Relaxed structures: ScLuTi2O6

Biaxial strain was applied to ScLuTi2O6 in the (10-10) plane. Positive strain is tensile. The atoms and the rest of the lattice relaxed, so that the only stress is the imposed one.

ScLuTi2O6 (P-3m1), +0.8% biaxial strain in the (10-10) plane, spin-polarized, relaxed in PBE (VASP):
{"group": "C2/m", "cell": {"a": 5.825, "b": 3.413, "c": 12.244, "beta": 90.06}, "sites": [["Lu", "2a", 0, 0, 0], ["O", "4i", 0.0023, 0, 0.2532], ["O", "4i", 0.1657, 0.5, 0.0862], ["O", "4i", 0.1664, 0.5, 0.42], ["Sc", "2c", 0, 0, 0.5], ["Ti", "4i", 0.1677, 0.5, 0.2534]]}

ScLuTi2O6 (P-3m1), +1.6% biaxial strain in the (10-10) plane, spin-polarized, relaxed in PBE (VASP):
{"group": "C2/m", "cell": {"a": 5.783, "b": 3.441, "c": 12.341, "beta": 90.11}, "sites": [["Lu", "2a", 0, 0, 0], ["O", "4i", 0.0052, 0, 0.2531], ["O", "4i", 0.1647, 0.5, 0.0864], ["O", "4i", 0.1661, 0.5, 0.4197], ["Sc", "2c", 0, 0, 0.5], ["Ti", "4i", 0.168, 0.5, 0.2533]]}

ScLuTi2O6 (P-3m1), +2.4% biaxial strain in the (10-10) plane, spin-polarized, relaxed in PBE (VASP):
{"group": "C2/m", "cell": {"a": 5.731, "b": 3.468, "c": 12.438, "beta": 90.18}, "sites": [["Lu", "2a", 0, 0, 0], ["O", "4i", 0.0095, 0, 0.253], ["O", "4i", 0.1635, 0.5, 0.0866], ["O", "4i", 0.1658, 0.5, 0.4193], ["Sc", "2c", 0, 0, 0.5], ["Ti", "4i", 0.1672, 0.5, 0.2532]]}

ScLuTi2O6 (P-3m1), +2.4% biaxial strain in the (10-10) plane, other dimensions held, spin-polarized, relaxed in PBE (VASP):
{"group": "C2/m", "cell": {"a": 5.865, "b": 3.468, "c": 12.438, "beta": 90.0}, "sites": [["Lu", "2a", 0, 0, 0], ["O", "4i", 0.0037, 0, 0.253], ["O", "4i", 0.1653, 0.5, 0.0861], ["O", "4i", 0.1668, 0.5, 0.4197], ["Sc", "2c", 0, 0, 0.5], ["Ti", "4i", 0.1683, 0.5, 0.2532]]}
